Relaxed structures: Lu2CdS4

In Lu2CdS4, every Cd atom was replaced by Ca, Zn or Hg. Each began in the structure of Lu2CdS4, and the atoms and the lattice relaxed within its symmetry.

Lu2ZnS4 (Fd-3m), relaxed in PBE (VASP):
{"group": "Fd-3m", "origin": 2, "cell": {"a": 10.839}, "sites": [["Lu", "16c", 0, 0, 0], ["S", "32e", 0.0031, 0.0031, 0.2469], ["Zn", "8b", 0.125, 0.125, 0.625]]}

Lu2HgS4 (Fd-3m), relaxed in PBE (VASP):
{"group": "Fd-3m", "origin": 2, "cell": {"a": 11.146}, "sites": [["Hg", "8b", 0.125, 0.125, 0.625], ["Lu", "16c", 0, 0, 0], ["S", "32e", 0.0095, 0.0095, 0.2405]]}

Lu2ZnS4 (Fd-3m), held on the lattice of Lu2CdS4, relaxed in PBE (VASP):
{"group": "Fd-3m", "origin": 2, "cell": {"a": 11.113}, "sites": [["Lu", "16c", 0, 0, 0], ["S", "32e", 0.0046, 0.0046, 0.2454], ["Zn", "8b", 0.125, 0.125, 0.625]]}
